Crystal record: CoNi3 (I4/mmm)

The starting structure is that of Ni3Fe (I4/mmm), with Fe replaced by Co.

We optimised the atoms and lattice with plane-wave PBEsol in VASP, keeping the symmetry. For comparison we relaxed it with the machine-learned potential PET-OMat-S.

Computing times, on virtual CPUs of a shared AMD EPYC server
Method | k-points | One run
PBEsol (VASP) | 15×15×15 | 2.5 min on 4 CPUs
PET-OMat-S | n/a | 1 s on 1 CPU
One run is the wall time to compute the 4-atom cell from scratch, at fixed geometry with those k-points, plus any analysis of its bands, orbitals and charges, which differs between methods.

The Fermi velocity is from interpolated bands, which at times puts it 10 to 20% too low. The density of states is a broadened average over interpolated bands, and can be 20% or more from the value at the Fermi level itself. Bulk CoNi3 was computed with parallel spins. At its relaxed geometry under PBEsol, one antiparallel start ends about 65 meV per magnetic atom higher, and no other order was tried.

The crystal is tetragonal (I4/mmm). Its primitive cell in POSCAR format:
CoNi3
1.0
-1.7259 1.7259 3.4793
1.7259 -1.7259 3.4793
1.7259 1.7259 -3.4793
Co Ni
1 3
Direct
0 0 0
0.5 0.5 0
0.75 0.25 0.5
0.25 0.75 0.5

At 0 K, PET-OMat-S finds no imaginary vibration in a supercell of 32 atoms.

Property | Method and value
Formation energy (eV/atom) | PBEsol gives 0.002, PET-OMat-S gives 0.001
Spin moment per atom (μB) | PBEsol gives 0.87
Volume per atom (Å³) | PBEsol gives 10.36, PET-OMat-S gives 10.77
Bulk modulus (GPa) | PET-OMat-S gives 192
Density of states at E_F (states/eV per atom) | PBEsol gives 1.28
Mean Fermi velocity (10⁵ m/s) | PBEsol gives 2.6

It has no band gap in PBEsol, and the states at the Fermi level are mainly Ni d and Co d.

The measured saturation moment per atom is 0.9625 μB (Wollan et al., 1962; on samples of about this composition whose sites are disordered; it includes the orbital moment), while PBEsol gives 0.87 μB.